Relaxed structures: WAlO4

The amount of Zn in WAlO4 was varied, by putting it in place of one Al atom in cells of 36 and 24 atoms. In each cell the atoms and the lattice relaxed.

WAlO4 (C2/m), relaxed in r2SCAN+D3(BJ)-ATM:
{"group": "C2/m", "cell": {"a": 9.098, "b": 5.712, "c": 4.553, "beta": 92.29}, "sites": [["Al", "4i", 0.2395, 0, 0.5109], ["O", "4i", 0.0978, 0, 0.7999], ["O", "4i", 0.115, 0.5, 0.7772], ["O", "8j", 0.1504, 0.2538, 0.3021], ["W", "4g", 0, 0.2721, 0]]}

WAlO4 (C2/m), relaxed in HISS:
{"group": "C2/m", "cell": {"a": 9.054, "b": 5.69, "c": 4.533, "beta": 92.33}, "sites": [["Al", "4i", 0.239, 0, 0.511], ["O", "4i", 0.0969, 0, 0.8016], ["O", "4i", 0.1145, 0.5, 0.7792], ["O", "8j", 0.15, 0.2544, 0.3016], ["W", "4g", 0, 0.2728, 0]]}

Zn substituting for Al in WAlO4 (C2/m), 16.7% Zn, spin-polarized, relaxed in r2SCAN:
36
Lattice="-4.3793 2.8931 -4.5614 4.7588 2.8956 -4.5737 0.1873 -5.7947 -4.5717" pbc="T T T"
O -0.945 -1.478 -10.513
O 1.24 0.013 -9.979
W 0.386 -1.48 -9.144
W 0.356 1.636 -9.123
W 0.387 4.241 -9.121
O -0.595 -2.907 -8.218
O 4.047 -2.907 -8.199
O -0.556 0.002 -8.226
O 3.849 -0.01 -8.15
O -0.733 2.912 -8.123
O 1.707 -1.473 -7.754
O -2.88 -1.316 -7.807
O 1.675 1.448 -7.751
O 1.675 4.15 -7.792
Al 2.665 -2.899 -6.911
Al -1.938 0.024 -6.907
Al 2.653 2.856 -6.873
Zn -2.109 -2.903 -6.841
Al 2.493 -0.005 -6.817
Al -2.099 2.896 -6.793
O 3.422 1.402 -5.961
O -1.124 1.474 -5.954
O -1.1 -4.45 -5.927
O 3.437 -1.437 -5.944
O -1.066 -1.331 -5.915
O 1.265 -2.904 -5.611
O -3.322 -0.003 -5.596
O 1.15 0.008 -5.47
O 1.214 2.899 -5.516
O -3.421 2.875 -5.447
W 0.184 -4.229 -4.586
W 0.182 -1.627 -4.593
W 0.194 1.46 -4.566
O -0.721 0.008 -3.646
O 1.495 -1.43 -3.198
O 1.517 1.481 -3.186

Zn substituting for Al in WAlO4 (C2/m), 16.7% Zn, spin-polarized, relaxed in PBEsol:
36
Lattice="-4.3864 2.887 -4.5682 4.7628 2.8897 -4.5768 0.1855 -5.7836 -4.5772" pbc="T T T"
O -0.949 -1.475 -10.524
O 1.238 0.01 -9.99
W 0.381 -1.485 -9.152
W 0.353 1.624 -9.133
W 0.383 4.233 -9.132
O -0.603 -2.904 -8.223
O 4.05 -2.901 -8.211
O -0.56 0 -8.238
O 3.856 -0.009 -8.161
O -0.735 2.905 -8.135
O 1.705 -1.47 -7.764
O -2.887 -1.319 -7.816
O 1.674 1.444 -7.761
O 1.673 4.146 -7.8
Al 2.665 -2.893 -6.918
Al -1.947 0.023 -6.916
Al 2.652 2.852 -6.881
Zn -2.117 -2.898 -6.845
Al 2.498 -0.006 -6.826
Al -2.104 2.891 -6.802
O 3.44 -1.436 -5.95
O 3.427 1.4 -5.965
O -1.127 1.471 -5.959
O -1.104 -4.438 -5.933
O -1.07 -1.327 -5.922
O 1.262 -2.898 -5.613
O -3.332 -0.003 -5.602
O 1.151 0.01 -5.477
O -3.43 2.87 -5.454
O 1.214 2.892 -5.524
W 0.183 -4.223 -4.592
W 0.181 -1.614 -4.598
W 0.193 1.457 -4.571
O -0.725 0.01 -3.648
O 1.494 -1.425 -3.203
O 1.516 1.479 -3.19

Zn substituting for Al in WAlO4 (C2/m), 16.7% Zn, spin-polarized, relaxed in r2SCAN+D3(BJ)-ATM:
36
Lattice="-4.3729 2.8895 -4.5549 4.7492 2.892 -4.5647 0.1858 -5.7874 -4.5639" pbc="T T T"
O -0.946 -1.476 -10.496
O 1.237 0.013 -9.964
W 0.383 -1.478 -9.129
W 0.353 1.634 -9.108
W 0.384 4.237 -9.106
O -0.599 -2.903 -8.203
O 4.037 -2.903 -8.183
O -0.558 0.003 -8.212
O 3.838 -0.01 -8.134
O -0.735 2.909 -8.109
O -2.876 -1.313 -7.794
O 1.671 4.145 -7.778
O 1.703 -1.471 -7.74
O 1.67 1.445 -7.737
Al 2.658 -2.895 -6.898
Al -1.937 0.025 -6.896
Al 2.646 2.852 -6.86
Zn -2.107 -2.899 -6.83
Al 2.486 -0.005 -6.805
Al -2.097 2.893 -6.783
O -1.1 -4.445 -5.918
O 3.429 -1.436 -5.934
O -1.066 -1.329 -5.907
O 3.414 1.4 -5.949
O -1.124 1.473 -5.945
O 1.263 -2.9 -5.602
O -3.316 -0.002 -5.589
O 1.147 0.006 -5.461
O 1.212 2.896 -5.508
O -3.415 2.873 -5.44
W 0.182 -4.224 -4.578
W 0.18 -1.625 -4.585
W 0.192 1.458 -4.558
O -0.723 0.007 -3.638
O 1.492 -1.428 -3.192
O 1.513 1.479 -3.18

Zn substituting for Al in WAlO4 (C2/m), 25% Zn, relaxed in r2SCAN:
{"group": "Fmm2", "cell": {"a": 5.802, "b": 13.239, "c": 12.683}, "sites": [["Al", "4a", 0, 0, 0.2513], ["Al", "8c", 0, 0.2418, 0.501], ["O", "8b", 0.25, 0.25, 0.1006], ["O", "8b", 0.25, 0.25, 0.4005], ["O", "8c", 0, 0.0999, 0.5043], ["O", "8c", 0, 0.1136, 0.9967], ["O", "8c", 0, 0.1482, 0.2518], ["O", "8c", 0, 0.1524, 0.7494], ["O", "8d", 0.2264, 0, 0.1474], ["O", "8d", 0.2344, 0, 0.3518], ["W", "8b", 0.25, 0.25, 0.2508], ["W", "8d", 0.2273, 0, 0.9986], ["Zn", "4a", 0, 0, 0.7434]]}

Zn substituting for Al in WAlO4 (C2/m), 25% Zn, relaxed in PBEsol:
24
Lattice="0 -5.7859 0 4.4016 2.893 4.5813 -4.7784 2.893 4.5909" pbc="T T T"
W 0.012 -4.466 0.013
W 0.012 -1.32 0.013
O -1.053 0 1.07
O 1.304 -4.251 1.357
O 1.304 -1.535 1.357
Al 2.19 -2.893 2.279
Zn 2.255 0 2.348
O 3.105 -1.579 3.231
O -1.512 -1.447 3.208
O -1.512 1.447 3.208
O 3.105 1.579 3.231
O -3.667 -2.893 3.581
O 0.771 -2.893 3.634
O 0.755 0 3.692
W -0.195 -1.447 4.58
W -0.195 1.447 4.58
O -1.178 0 5.506
O 3.413 0 5.457
O -1.12 2.893 5.493
O 1.126 -1.447 5.954
O 1.126 1.447 5.954
Al 2.082 0 6.794
Al 1.927 2.893 6.943
O 0.537 2.893 8.219

Zn substituting for Al in WAlO4 (C2/m), 25% Zn, relaxed in r2SCAN+D3(BJ)-ATM:
{"group": "Fmm2", "cell": {"a": 5.795, "b": 13.212, "c": 12.666}, "sites": [["Al", "4a", 0, 0, 0.2513], ["Al", "8c", 0, 0.2418, 0.501], ["O", "8b", 0.25, 0.25, 0.1006], ["O", "8b", 0.25, 0.25, 0.4006], ["O", "8c", 0, 0.0999, 0.5043], ["O", "8c", 0, 0.1138, 0.9966], ["O", "8c", 0, 0.1481, 0.2518], ["O", "8c", 0, 0.1521, 0.7494], ["O", "8d", 0.2264, 0, 0.1474], ["O", "8d", 0.2344, 0, 0.3517], ["W", "8b", 0.25, 0.25, 0.2508], ["W", "8d", 0.2273, 0, 0.9985], ["Zn", "4a", 0, 0, 0.7434]]}
